Relaxed structures: IrCoSi2

Superlattices of IrCoSi2 and PdCoSi2 were built with (001) interfaces. Each has n planes of Ir and then n of Pd, and n was varied. Indices refer to the conventional cell of the ordered crystal (Pmc21). Each stands free: its atoms and lattice relaxed, so the two kinds of layer share one in-plane lattice. The two pure crystals are given unstrained, in the same structure.

PdIrCo2Si4 (Pm), 1 + 1 superlattice, relaxed in PBE (VASP):
{"group": "Pm", "cell": {"a": 5.381, "b": 3.219, "c": 6.094, "beta": 90.23}, "sites": [["Co", "1b", 0.0045, 0.5, 0.5448], ["Co", "1b", 0.5038, 0.5, 0.4569], ["Ir", "1a", 0.9992, 0, 0.9402], ["Pd", "1a", 0.4989, 0, 0.0612], ["Si", "1a", 0.3117, 0, 0.6599], ["Si", "1a", 0.8196, 0, 0.3373], ["Si", "1b", 0.1745, 0.5, 0.2024], ["Si", "1b", 0.6878, 0.5, 0.7974]]}

PdIrCo2Si4 (Pm), 2 + 2 superlattice, relaxed in PBE (VASP):
{"group": "Pm", "cell": {"a": 6.105, "b": 3.21, "c": 10.769, "beta": 90.0}, "sites": [["Co", "1b", 0.4555, 0.5, 0.7491], ["Co", "1b", 0.4557, 0.5, 0.2468], ["Co", "1b", 0.5426, 0.5, 0.9967], ["Co", "1b", 0.5469, 0.5, 0.4992], ["Ir", "1a", 0.0583, 0, 0.7485], ["Ir", "1a", 0.9403, 0, 0.0027], ["Pd", "1a", 0.062, 0, 0.2523], ["Pd", "1a", 0.9399, 0, 0.4979], ["Si", "1a", 0.3349, 0, 0.0882], ["Si", "1a", 0.342, 0, 0.5958], ["Si", "1a", 0.6554, 0, 0.3434], ["Si", "1a", 0.666, 0, 0.8416], ["Si", "1b", 0.1991, 0.5, 0.9092], ["Si", "1b", 0.2082, 0.5, 0.4097], ["Si", "1b", 0.7953, 0.5, 0.1557], ["Si", "1b", 0.7979, 0.5, 0.6633]]}
